Relaxed structures: Cd2Sn2P3Sb

In Cd2Sn2P3Sb, a fraction x of the Sn atoms was replaced by Pb. Every composition used one cell of 8 atoms with 2 of these sites, and the atoms and the lattice relaxed.

Cd2Sn2P3Sb (C2), relaxed in PBEsol (Quantum ESPRESSO):
{"group": "C2", "cell": {"a": 13.248, "b": 6.003, "c": 6.065, "beta": 116.58}, "sites": [["Cd", "4c", 0.1361, 0.0009, 0.8627], ["P", "2b", 0, 0.7708, 0.5], ["P", "4c", 0.2494, 0.7752, 0.2581], ["Sb", "2a", 0, 0.2582, 0], ["Sn", "4c", 0.1285, 0.5344, 0.3906]]}

Cd2Sn2P3Sb (C2), relaxed in r2SCAN-L (VASP):
{"group": "C2", "cell": {"a": 13.331, "b": 6.074, "c": 6.137, "beta": 116.66}, "sites": [["Cd", "4c", 0.1355, 0.001, 0.8626], ["P", "2b", 0, 0.7659, 0.5], ["P", "4c", 0.2494, 0.7752, 0.2622], ["Sb", "2a", 0, 0.263, 0], ["Sn", "4c", 0.129, 0.5342, 0.3913]]}

Cd2SnPbP3Sb (P1), relaxed in PBEsol (Quantum ESPRESSO):
8
Lattice="6.7212 -3.0199 0.0352 6.7192 3.0156 0.0188 -2.7428 -0.0139 5.4496" pbc="T T T"
Cd 11.236 0.005 0.813
P 2.69 -1.325 1.407
Pb 7.361 0.189 2.141
P 5.295 1.668 2.777
Sn 3.318 0.207 3.343
P 8.067 -1.402 4.135
Cd -0.512 -0.009 4.719
Sb 3.964 -1.527 5.41

Cd2SnPbP3Sb (P1), relaxed in r2SCAN-L (VASP):
8
Lattice="6.782 -3.0587 0.026 6.7797 3.0534 0.0099 -2.7751 -0.0135 5.521" pbc="T T T"
Cd 11.346 0.007 0.806
P 2.709 -1.336 1.441
Pb 7.426 0.19 2.161
P 5.329 1.665 2.807
Sn 3.337 0.209 3.375
P 8.147 -1.428 4.16
Cd -0.528 -0.01 4.778
Sb 3.994 -1.52 5.466

Cd2Pb2P3Sb (C2), relaxed in PBEsol (Quantum ESPRESSO):
{"group": "C2", "cell": {"a": 13.621, "b": 6.073, "c": 6.139, "beta": 116.45}, "sites": [["Cd", "4c", 0.1375, 0.0016, 0.8612], ["P", "2b", 0, 0.7848, 0.5], ["P", "4c", 0.2495, 0.7762, 0.2465], ["Pb", "4c", 0.1268, 0.5343, 0.3862], ["Sb", "2a", 0, 0.241, 0]]}
